Crystal record: Zn5S2Se2Te (R3m)

The starting structure is that of ZnS (R3m), with 1/5 of the S replaced by Te and 2/5 of the S replaced by Se in one ordered arrangement.

Method
We optimised the atoms and lattice with plane-wave PBEsol in VASP, keeping the symmetry. For comparison we relaxed it with the machine-learned potential MACE-MPA-0.

Computing times, on virtual CPUs of a shared server
Method | k-points | One run
PBEsol (VASP) | 8×8×8 | 5.1 min on 4 CPUs
MACE-MPA-0 | n/a | under 1 s on 1 CPU
One run is the wall time to compute the 10-atom cell from scratch, at fixed geometry with those k-points, plus any analysis of its bands, orbitals and charges, which differs between methods.

Spin-orbit coupling is left out of the properties listed below, though the crystal holds Te. The formation energy's elemental references include the S8 molecule.

Structure
{"space_group": "R3m (No. 160, hexagonal axes)", "abc_angstrom": [3.969, 3.969, 48.756], "angles": [90, 90, 120], "sites": [["S", "3a", 0, 0, 0.6872], ["S", "3a", 0, 0, 0.0824], ["Zn", "3a", 0, 0, 0.735], ["Zn", "3a", 0, 0, 0.1301], ["Zn", "3a", 0, 0, 0.5306], ["Zn", "3a", 0, 0, 0.2639], ["Zn", "3a", 0, 0, 0.0066], ["Se", "3a", 0, 0, 0.4805], ["Se", "3a", 0, 0, 0.2142], ["Te", "3a", 0, 0, 0.9528]]}

Properties
Method | Band gap (eV) | Formation energy (eV/atom) | Volume per atom (Å³) | Bulk modulus (GPa)
PBEsol | 0.32 | −0.629 | 22.17 | n/a
MACE-MPA-0 | n/a | −0.674 | 23.44 | 54

In PBEsol the gap is direct; the valence edge is mainly Te p. The force field Stillinger-Weber disagrees on the bulk modulus, giving 90 GPa. Local-orbital PBE in the program SIESTA disagrees on the band gap, giving 0.62 eV.

Stability
At 0 K, MACE-MPA-0 finds no imaginary vibration in a supercell of 40 atoms.